Crystal record: Mg3Zn3S2Te4 (Cm)

The starting structure is that of ZnTe (F-43m), with 1/2 of the Zn replaced by Mg and 1/3 of the Te replaced by S in one ordered arrangement.

Our DFT code relaxed the cell in r2SCAN, with our DFT code's soft PAW datasets, plane waves to 500 eV, Gaussian smearing of 0.02 eV. A copy was also relaxed with the hybrid HSE06 (our DFT code) and PBEsol (our DFT code).

Computing times, on virtual CPUs of a shared Intel Xeon server
Method | k-points | One run
r2SCAN (our DFT code) | 6×3×6 | 3 min on 2 CPUs
PBEsol (our DFT code) | 6×3×6 | 3.1 min on 1 CPU
r2SCAN+D3(BJ)+SOC (our DFT code) | 6×3×6 | 3.9 min on 6 CPUs
DD-RSH-CAM (our DFT code) | 3×2×3 | 2.6 min on 2 CPUs
HSE06 (our DFT code) | 4×2×4 | 4.1 min on 2 CPUs
One run is the wall time to compute the 12-atom cell from scratch, at fixed geometry with those k-points, plus any analysis of its bands, orbitals and charges, which differs between methods. One run of DD-RSH-CAM (our DFT code) leaves out the run for its permittivity. Semilocal runs correct the energies, forces and stresses of HSE06 (our DFT code) for a coarse k-mesh, and a single run's time leaves them out.

Spin-orbit coupling is left out of the properties listed below, though the crystal holds Te. The formation energy's elemental references include the S8 molecule. The HSE06 k-mesh is coarse, which can put its gap about 0.05 eV off.

Monoclinic, Cm (No. 8), with a = 18.482 Å, b = 4.267 Å, c = 8.595 Å, β = 103.7°
Mg 2a (0.4796, 0, 0.245), 2a (0.1833, 0, 0.561), 2a (0.5029, 0, 0.750)
S 2a (0.9073, 0, 0.211), 2a (0.2597, 0, 0.361)
Zn 2a (0.8360, 0, 0.942), 2a (0.1728, 0, 0.110), 2a (0.8276, 0, 0.391)
Te 2a (0.2520, 0, 0.891), 2a (0.5858, 0, 0.061), 2a (0.5875, 0, 0.529), 2a (0.9056, 0, 0.699)

Band gap (eV): r2SCAN gives 1.84, HSE06 gives 2.22, PBEsol gives 1.27
Formation energy (eV/atom): r2SCAN gives −0.920, HSE06 gives −0.918, PBEsol gives −0.724
Volume per atom (Å³): r2SCAN gives 27.44, HSE06 gives 27.64, PBEsol gives 26.96
Mean static permittivity: r2SCAN gives 8.9

In r2SCAN the gap is nearly direct; the valence edge is mainly Te p. VdW-DF2 in the program VASP disagrees on the volume per atom, giving 29.87 Å³.

At 0 K, r2SCAN finds no imaginary vibration at the zone centre.